Orthorhombic MnHfO2Br2 from first principles

MnHfO2Br2 was built from MnZrO2Br2 (Pmm2; itself made from VOCl by substitution) by replacing Zr by Hf.

rev-vdW-DF2: plane-wave DFT (VASP), gave the structure
LDA+U: plane-wave DFT (Quantum ESPRESSO; U = 4 eV on Mn 3d with ortho-atomic projectors), at the rev-vdW-DF2 geometry
r2SCAN+rVV10: meta-GGA DFT (VASP), at the rev-vdW-DF2 geometry

Computing times, on virtual CPUs of a shared server
Method | k-points | One run
rev-vdW-DF2 (VASP) | 6×6×4 | not given
LDA+U (Quantum ESPRESSO) | 6×6×4 | 6.7 min on 8 CPUs
r2SCAN+rVV10 (VASP) | 6×6×4 | not given
One run is the wall time to compute the 12-atom cell from scratch, at fixed geometry with those k-points, plus any analysis of its bands, orbitals and charges, which differs between methods.

The formation energy's elemental references include the Br2 molecule and antiferromagnetic fcc Mn. Bulk MnHfO2Br2 was computed with one antiparallel order, which can lower its symmetry. At its relaxed geometry under rev-vdW-DF2, the parallel order ends about 55 meV per magnetic atom higher, and no other order was tried.

The crystal is orthorhombic (Cmm2). Its primitive cell in fractional coordinates:
a, b, c = 5.337, 5.337, 8.594 Å; α, β, γ = 90°, 90°, 96°
O 0 0 0.0255
O 0.5001 0.0001 0.9452
O 0.5 0.5 0.0255
O 0.9999 0.4999 0.9452
Mn 0.75 0.25 0.1311
Mn 0.25 0.75 0.1312
Br 0.5 0 0.3362
Br 0 0 0.6619
Br 0 0.5 0.3362
Br 0.5 0.5 0.6619
Hf 0.75 0.75 0.9
Hf 0.25 0.25 0.9

Property | Method and value
Band gap (eV) | rev-vdW-DF2 gives 1.67, LDA+U gives 2.68, r2SCAN+rVV10 gives 2.65
Formation energy (eV/atom) | rev-vdW-DF2 gives −2.203
Volume per atom (Å³) | rev-vdW-DF2 gives 20.29

In rev-vdW-DF2 the gap is nearly direct in this ordered cell; the valence edge is mainly Mn d and Br p; the conduction edge is mainly Mn d and Hf d.